Relaxed structures from a DFT study of Pt on Zr's site in ZrO2 (P42/nmc)

They can include metastable forms and reference structures, such as a clean host or a free molecule. Learned potentials proposed many of the starting structures, and made any amorphous part.

A periodic cell (O40PtZr19, charge +5, net moment 3 μB), relaxed in DD-RSH-CAM:
60
Lattice="3.6008 7.2017 -5.2272 3.6008 7.2017 5.2272 7.2017 -3.6008 -5.2272" pbc="T T T"
O 9.952 2.855 -8.03
O 9.967 6.101 -8.004
O 7.992 4.486 -7.668
Zr 6.164 4.483 -6.661
Zr 9.631 4.519 -6.479
O 6.114 6.237 -5.656
O 6.303 2.802 -5.483
O 9.924 2.73 -5.361
O 13.598 10.03 -5.444
O 9.889 6.332 -5.342
O 8.057 1.03 -5.012
O 8.099 4.562 -5.046
O 11.939 8.044 -4.957
O 7.978 8.101 -5.041
O 4.719 8.119 -4.627
Zr 8.055 -0.678 -3.958
Zr 8.001 2.799 -3.983
Zr 4.417 6.074 -4.032
Zr 8.105 6.369 -3.957
Zr 8.111 9.867 -3.997
Zr 4.562 2.56 -3.94
Zr 11.699 9.931 -3.883
Zr 11.629 6.41 -3.729
O 6.156 6.732 -3.1
O 2.728 2.581 -2.992
O 6.22 9.636 -2.945
O 9.882 9.89 -2.891
O 6.296 2.693 -2.793
O 9.849 6.355 -2.768
O 9.721 2.721 -2.745
O 4.538 4.56 -2.459
O 7.932 4.676 -2.471
O 7.937 11.685 -2.476
O 4.508 0.763 -2.359
O 8.07 0.799 -2.379
O 8.178 8.137 -2.438
O 11.776 8.119 -2.37
Pt 6.391 8.106 -1.716
Zr 9.711 4.562 -1.418
Zr 6.277 0.784 -1.322
Zr 2.707 0.941 -1.342
Zr 6.261 4.287 -1.283
Zr 2.783 4.614 -1.317
Zr 6.215 11.863 -1.276
Zr 9.957 8.125 -1.234
O 4.553 8.136 -1.033
O 6.665 6.532 -0.603
O 6.64 9.548 -0.466
O 2.72 2.824 -0.328
O 6.33 2.553 -0.218
O 10.167 6.14 -0.222
O 7.894 11.547 0.142
O 8.015 4.49 0.154
O 4.677 4.579 0.177
O 8.604 7.994 0.389
O 4.621 8.125 0.372
Zr 8.142 6.252 1.338
Zr 4.318 6.228 1.446
O 6.24 6.261 2.102
O 4.422 8.077 2.933

A periodic cell (O40PtZr19, charge -3, net moment 1 μB), relaxed in DD-RSH-CAM:
60
Lattice="3.6008 7.2017 -5.2272 3.6008 7.2017 5.2272 7.2017 -3.6008 -5.2272" pbc="T T T"
O 9.809 2.294 -8.279
O 8.156 4.616 -7.463
Zr 6.352 4.573 -6.417
Zr 9.851 4.657 -6.378
O 6.392 2.718 -5.559
O 9.577 2.754 -5.649
O 13.714 9.793 -5.585
O 6.412 6.421 -5.465
O 9.765 6.493 -5.406
O 8.028 0.95 -4.97
O 11.713 8.064 -5.026
O 7.963 8.33 -5.036
O 4.88 4.529 -4.814
O 8.079 4.612 -4.819
Zr 8.096 -0.81 -4.03
Zr 4.466 2.685 -3.979
Zr 11.693 9.83 -3.974
Zr 8.097 2.771 -3.918
Zr 4.486 6.282 -3.864
Zr 11.506 6.313 -3.85
Zr 8.009 6.557 -3.947
Zr 8.228 9.975 -3.877
O 6.344 10.151 -3.119
O 9.94 2.614 -3.015
O 6.262 2.652 -2.926
O 6.349 6.045 -2.895
O 9.758 6.021 -2.873
O 9.995 10.119 -2.908
O 6.378 -0.866 -2.833
O 8.329 8.167 -2.579
O 8.077 1.001 -2.407
O 11.52 7.953 -2.389
O 4.512 0.934 -2.333
O 4.405 4.334 -2.288
O 8.203 11.819 -2.317
O 4.226 7.579 -2.195
O 8.076 4.148 -2.114
Zr 6.288 11.728 -1.474
Zr 6.316 1.007 -1.401
Zr 6.203 4.552 -1.377
Zr 2.702 0.956 -1.338
Zr 9.881 4.447 -1.263
Zr 2.568 4.588 -1.334
Pt 5.526 8.833 -1.312
Zr 9.796 8.101 -1.209
O 2.393 2.754 -0.491
O 6.81 10.103 -0.439
O 10.023 6.27 -0.301
O 6.332 2.758 -0.249
O 6.402 5.977 0.016
O 4.296 4.534 0.266
O 0.949 0.886 0.447
O 8.359 8.027 0.372
O 8.497 4.422 0.456
O 4.222 8.058 0.461
Zr 8.121 6.25 1.349
Zr 4.654 6.261 1.384
O 6.2 9.736 2.115
O 6.376 6.381 2.456
O 4.483 7.988 2.995

A periodic cell (O40PtZr19, charge -2), relaxed in DD-RSH-CAM:
60
Lattice="3.6008 7.2017 -5.2272 3.6008 7.2017 5.2272 7.2017 -3.6008 -5.2272" pbc="T T T"
O 9.881 2.444 -8.205
O 8.156 4.491 -7.571
Zr 6.389 4.514 -6.48
Zr 9.969 4.535 -6.501
O 9.678 2.709 -5.627
O 9.792 6.34 -5.58
O 6.38 2.702 -5.496
O 6.321 6.329 -5.504
O 13.5 9.883 -5.546
O 4.537 4.488 -4.955
O 8.089 0.854 -4.882
O 8.028 4.515 -4.911
O 8.065 8.156 -4.903
O 11.377 8.179 -4.84
Zr 11.686 6.301 -3.959
Zr 8.165 10.009 -4.013
Zr 8.075 -0.996 -3.91
Zr 8.155 2.695 -3.934
Zr 8.087 6.331 -3.922
Zr 4.509 6.352 -3.911
Zr 11.707 9.923 -3.909
Zr 4.549 2.769 -3.807
O 6.292 -0.72 -2.952
O 9.965 2.693 -2.953
O 9.913 6.039 -2.978
O 6.27 6.064 -2.973
O 6.341 2.638 -2.917
O 2.684 2.678 -2.925
O 6.366 9.87 -2.92
O 9.907 9.917 -2.884
O 4.27 8.065 -2.564
O 8.212 11.773 -2.367
O 4.515 1.015 -2.287
O 8.169 0.966 -2.265
O 4.5 4.377 -2.278
O 8.115 4.384 -2.287
O 8.293 7.77 -2.336
O 11.653 7.973 -2.293
Zr 9.941 4.509 -1.379
Zr 6.421 11.796 -1.385
Zr 2.745 0.919 -1.305
Zr 6.348 0.971 -1.311
Zr 2.678 4.496 -1.301
Zr 6.331 4.628 -1.335
Zr 9.967 8.122 -1.251
Pt 7.085 8.915 -1.3
O 2.668 2.693 -0.287
O 6.176 2.833 -0.295
O 9.915 6.292 -0.311
O 5.96 10.153 -0.265
O 6.303 6.139 -0.067
O 0.896 0.886 0.191
O 8.214 4.486 0.299
O 4.277 4.578 0.303
O 4.259 8.08 0.321
O 8.049 8.175 0.316
Zr 8.085 6.284 1.264
Zr 4.654 6.372 1.316
O 6.409 6.346 2.415
O 4.575 8.032 2.876

A periodic cell (O40PtZr19, charge -1, atomic moments summing to 0.9 μB), relaxed in r2SCAN:
60
Lattice="3.6008 7.2017 -5.2272 3.6008 7.2017 5.2272 7.2017 -3.6008 -5.2272" pbc="T T T"
O 9.917 2.775 -8.079
O 8.128 4.556 -7.552
Zr 6.351 4.494 -6.5
Zr 10.01 4.505 -6.513
O 6.334 6.343 -5.573
O 6.221 2.674 -5.513
O 9.897 2.685 -5.496
O 9.873 6.325 -5.467
O 13.468 9.912 -5.472
O 8.08 4.486 -4.95
O 4.54 4.566 -4.984
O 8.086 8.122 -5.013
O 8.106 0.918 -4.949
O 11.686 8.102 -4.931
Zr 4.481 2.768 -3.975
Zr 8.188 -0.869 -3.91
Zr 8.127 2.711 -3.896
Zr 4.517 6.319 -3.887
Zr 8.064 6.335 -3.946
Zr 11.629 6.328 -3.874
Zr 8.127 9.858 -3.909
Zr 11.731 9.914 -3.932
O 2.674 2.596 -2.981
O 6.309 5.973 -3.039
O 6.351 10.229 -3.023
O 6.282 2.735 -2.924
O 9.928 2.663 -2.896
O 9.928 9.916 -2.872
O 6.392 -0.974 -2.834
O 9.858 6.307 -2.841
O 4.581 0.879 -2.379
O 4.399 4.403 -2.383
O 8.075 8.109 -2.44
O 8.211 11.815 -2.362
O 8.075 0.968 -2.328
O 8.15 4.401 -2.306
O 11.685 8.084 -2.341
O 4.684 8.104 -2.196
Zr 2.744 0.896 -1.41
Zr 6.268 4.45 -1.413
Zr 9.812 8.098 -1.36
Zr 6.357 11.758 -1.394
Zr 6.323 0.909 -1.276
Zr 2.663 4.491 -1.262
Zr 9.902 4.517 -1.248
Pt 6.292 8.089 -0.881
O 6.046 6.173 -0.425
O 6.418 10.027 -0.386
O 2.607 2.655 -0.346
O 6.319 2.693 -0.259
O 9.858 6.345 -0.232
O 4.421 4.421 0.244
O 8.088 4.523 0.295
O 7.993 8.061 0.264
O 0.83 0.906 0.377
O 4.325 8.118 0.399
Zr 4.523 6.214 1.269
Zr 8.219 6.268 1.372
O 6.344 6.407 2.227
O 4.473 8.112 2.971

A periodic cell (O40PtZr19, charge -1, atomic moments summing to 0.9 μB), relaxed in r2SCAN:
60
Lattice="3.6008 7.2017 -5.2272 3.6008 7.2017 5.2272 7.2017 -3.6008 -5.2272" pbc="T T T"
O 9.924 2.714 -8.136
O 8.095 4.485 -7.582
Zr 6.311 4.479 -6.565
Zr 9.851 4.535 -6.428
O 6.369 2.728 -5.513
O 9.801 2.653 -5.535
O 6.28 6.222 -5.462
O 9.805 6.404 -5.457
O 13.559 9.877 -5.516
O 4.427 4.41 -5.007
O 11.776 8.086 -4.989
O 8.064 0.874 -4.945
O 8.136 4.52 -4.917
O 7.997 8.128 -4.86
Zr 4.468 6.184 -3.986
Zr 11.72 6.285 -3.954
Zr 8.129 9.976 -3.967
Zr 8.014 -0.922 -3.883
Zr 4.533 2.615 -3.931
Zr 8.112 2.675 -3.945
Zr 8.17 6.321 -3.865
Zr 11.714 9.874 -3.909
O 2.706 2.77 -2.991
O 6.318 10.078 -3.013
O 6.222 -0.82 -2.858
O 6.318 2.696 -2.892
O 9.887 2.722 -2.891
O 9.968 6.262 -2.857
O 6.261 6.409 -2.878
O 9.902 9.919 -2.91
O 4.545 4.546 -2.382
O 11.713 8.137 -2.369
O 8.125 11.732 -2.374
O 8.087 0.906 -2.345
O 4.455 0.994 -2.268
O 8.075 4.582 -2.328
O 8.227 7.986 -2.227
O 4.372 8.358 -2.189
Pt 6.289 8.111 -1.733
Zr 6.292 0.938 -1.352
Zr 2.717 4.501 -1.366
Zr 9.895 4.452 -1.34
Zr 6.297 4.592 -1.253
Zr 6.305 11.596 -1.328
Zr 2.697 0.858 -1.203
Zr 9.958 8.047 -1.219
O 2.71 2.729 -0.358
O 6.304 9.72 -0.419
O 6.284 2.719 -0.272
O 10.014 6.193 -0.252
O 6.309 6.33 -0.174
O 4.506 4.545 0.228
O 8.114 4.474 0.258
O 1.006 0.857 0.386
O 4.172 8.093 0.425
O 8.429 8.051 0.409
Zr 4.535 6.339 1.332
Zr 8.058 6.276 1.295
O 6.322 6.316 2.399
O 4.543 8.07 2.96
